Crystal record: TaFeSb (P63mc)

TaFeSb was derived from ZrFeSb (P63mc) by replacing Zr by Ta.

VASP relaxed the cell in PBEsol, with PBE PAW potentials (Fe, Sb, Ta_pv), a 450 eV cutoff, Gaussian smearing of 0.1 eV. That geometry also served for the hybrid HSE06 (VASP). A copy was also relaxed with the machine-learned potential SevenNet-0 and SCAN+rVV10 (VASP).

Computing times, on virtual CPUs of a shared Intel Xeon server
Method | k-points | One run
PBEsol (VASP) | 11×11×6 | not given
r2SCAN+SOC (VASP) | 11×11×6 | not given
SCAN+rVV10 (VASP) | 11×11×6 | not given
r2SCAN (GPAW) | 11×11×6 | 4.5 min on 8 CPUs
HSE06 (VASP) | 10×10×6 | not given
SevenNet-0 | n/a | under 1 s on 1 CPU
PBEsol+DMFT (w2dynamics) | 14×14×8 | not given
One run is the wall time to compute the 6-atom cell from scratch, at fixed geometry with those k-points, plus any analysis of its bands, orbitals and charges, which differs between methods. HSE06 (VASP) takes its exact exchange from every second k-point along each axis. DMFT's k-points and times are for primitive cells, which can have fewer atoms, and one run covers its bands and all the iterations of its loop.

The properties listed below are for a state with no moment on Fe. Spin-orbit coupling is left out of the properties listed below, though the crystal holds Sb. SCAN+rVV10 is the meta-GGA SCAN with nonlocal correlation for dispersion forces. SCAN+rVV10 typically makes a semiconductor's gap 0.8 eV too narrow.

{"space_group": "P63mc (No. 186)", "abc_angstrom": [4.197, 4.197, 6.494], "angles": [90, 90, 120], "sites": [["Fe", "2b", 0.3333, 0.6667, 0.1382], ["Ta", "2a", 0, 0, 0.0136], ["Sb", "2b", 0.6667, 0.3333, 0.2558]]}

At 0 K, SevenNet-0 finds no imaginary vibration in a supercell of 48 atoms.

Property | Method and value
Band gap (eV) | PBEsol gives 0.03, HSE06 gives 0.27, SCAN+rVV10 gives 0.32
Formation energy (eV/atom) | PBEsol gives −0.112, SevenNet-0 gives −0.087, SCAN+rVV10 gives −0.004
Volume per atom (Å³) | PBEsol gives 16.51, SevenNet-0 gives 17.13, SCAN+rVV10 gives 16.58
Bulk modulus (GPa) | SevenNet-0 gives 151
Harmonic-mean electron mass (m_e) | SCAN+rVV10 gives 1.214

OFR2 in the program VASP has no result, as it failed a test of convergence. Dynamical mean-field theory (PBEsol+DMFT in w2dynamics; U = 6.6 eV and J = 0.82 eV on Fe d; a static U of 2 eV on Sb p) describes the paramagnet at 600 K. Such results depend on U and J, and some true Mott insulators stay metals. The paramagnet is a semimetal, or has a gap too narrow to survive at this temperature. It has no large unscreened d moment.

A sample of this composition has been made, with a cell that fits F-43m (Zhu et al., 2019).